Relaxed structures: Ga4AlPAs4

In Ga4AlPAs4, every P atom was replaced by N or Sb. Each began in the structure of Ga4AlPAs4, and the atoms and the lattice relaxed within its symmetry.

Ga4AlPAs4 (R3m), relaxed in PBE (SIESTA):
{"group": "R3m", "cell": {"a": 4.048, "c": 49.56}, "sites": [["Al", "3a", 0, 0, 0.3999], ["As", "3a", 0, 0, 0.0499], ["As", "3a", 0, 0, 0.4501], ["As", "3a", 0, 0, 0.6489], ["As", "3a", 0, 0, 0.8511], ["Ga", "3a", 0, 0, 0.2015], ["Ga", "3a", 0, 0, 0.5985], ["Ga", "3a", 0, 0, 0.8007], ["Ga", "3a", 0, 0, 0.9994], ["P", "3a", 0, 0, 0.25]]}

Ga4AlNAs4 (R3m), unstable to distortion according to a learned potential, relaxed in PBE (SIESTA):
{"group": "R3m", "cell": {"a": 3.945, "c": 48.157}, "sites": [["Al", "3a", 0, 0, 0.6001], ["As", "3a", 0, 0, 0.1448], ["As", "3a", 0, 0, 0.3552], ["As", "3a", 0, 0, 0.5485], ["As", "3a", 0, 0, 0.9517], ["Ga", "3a", 0, 0, 0.0035], ["Ga", "3a", 0, 0, 0.1962], ["Ga", "3a", 0, 0, 0.4072], ["Ga", "3a", 0, 0, 0.7919], ["N", "3a", 0, 0, 0.751]]}

Ga4AlSbAs4 (R3m), relaxed in PBE (SIESTA):
{"group": "R3m", "cell": {"a": 4.15, "c": 50.847}, "sites": [["Al", "3a", 0, 0, 0.3999], ["As", "3a", 0, 0, 0.0512], ["As", "3a", 0, 0, 0.4489], ["As", "3a", 0, 0, 0.6524], ["As", "3a", 0, 0, 0.8476], ["Ga", "3a", 0, 0, 0.0017], ["Ga", "3a", 0, 0, 0.1969], ["Ga", "3a", 0, 0, 0.6034], ["Ga", "3a", 0, 0, 0.7983], ["Sb", "3a", 0, 0, 0.2498]]}
